Relaxed structures: Mg2Zn3O5

In Mg2Zn3O5, a fraction x of the Zn atoms was replaced by Cd. Every composition used one cell of 10 atoms with 3 of these sites, and the atoms and the lattice relaxed.

Mg2Zn2CdO5 (Imm2), relaxed in r2SCAN (VASP):
{"group": "Imm2", "cell": {"a": 3.286, "b": 16.581, "c": 4.629}, "sites": [["Cd", "2b", 0, 0.5, 0.9943], ["Mg", "4d", 0, 0.1053, 0.0016], ["O", "2a", 0, 0, 0.8094], ["O", "4d", 0, 0.1995, 0.7412], ["O", "4d", 0, 0.3896, 0.7332], ["Zn", "4d", 0, 0.2962, 0.9972]]}

Mg2Zn2CdO5 (Imm2), relaxed in PBEsol (Quantum ESPRESSO):
{"group": "Imm2", "cell": {"a": 3.287, "b": 16.583, "c": 4.608}, "sites": [["Cd", "2b", 0, 0.5, 0.0061], ["Mg", "4d", 0, 0.1053, 0.9984], ["O", "2a", 0, 0, 0.1935], ["O", "4d", 0, 0.2, 0.2597], ["O", "4d", 0, 0.3898, 0.2646], ["Zn", "4d", 0, 0.2962, 0.0025]]}

Mg2ZnCd2O5 (Cm), relaxed in r2SCAN (VASP):
{"group": "Cm", "cell": {"a": 17.499, "b": 3.337, "c": 4.797, "beta": 105.86}, "sites": [["Cd", "2a", 0.0049, 0.5, 0.5058], ["Cd", "2a", 0.2953, 0, 0.3006], ["Mg", "2a", 0.1018, 0, 0.104], ["Mg", "2a", 0.4001, 0.5, 0.8937], ["O", "2a", 0.0002, 0, 0.2034], ["O", "2a", 0.1098, 0.5, 0.8904], ["O", "2a", 0.189, 0, 0.4657], ["O", "2a", 0.3005, 0.5, 0.0073], ["O", "2a", 0.4003, 0, 0.6754], ["Zn", "2a", 0.1982, 0.5, 0.7036]]}

Mg2ZnCd2O5 (Cm), relaxed in PBEsol (Quantum ESPRESSO):
{"group": "Cm", "cell": {"a": 17.493, "b": 3.342, "c": 4.77, "beta": 105.77}, "sites": [["Cd", "2a", 0.0047, 0.5, 0.5058], ["Cd", "2a", 0.2955, 0, 0.301], ["Mg", "2a", 0.102, 0, 0.1033], ["Mg", "2a", 0.3999, 0.5, 0.894], ["O", "2a", 0.0002, 0, 0.2061], ["O", "2a", 0.1095, 0.5, 0.8873], ["O", "2a", 0.1898, 0, 0.4666], ["O", "2a", 0.2999, 0.5, 0.0092], ["O", "2a", 0.4003, 0, 0.6739], ["Zn", "2a", 0.1983, 0.5, 0.7029]]}

Mg2Cd3O5 (Imm2), relaxed in r2SCAN (VASP):
{"group": "Imm2", "cell": {"a": 3.4, "b": 17.204, "c": 4.928}, "sites": [["Cd", "2a", 0, 0, 0.9976], ["Cd", "4d", 0, 0.1987, 0.0083], ["Mg", "4d", 0, 0.4034, 0.9979], ["O", "2b", 0, 0.5, 0.2133], ["O", "4d", 0, 0.0986, 0.2874], ["O", "4d", 0, 0.3101, 0.226]]}
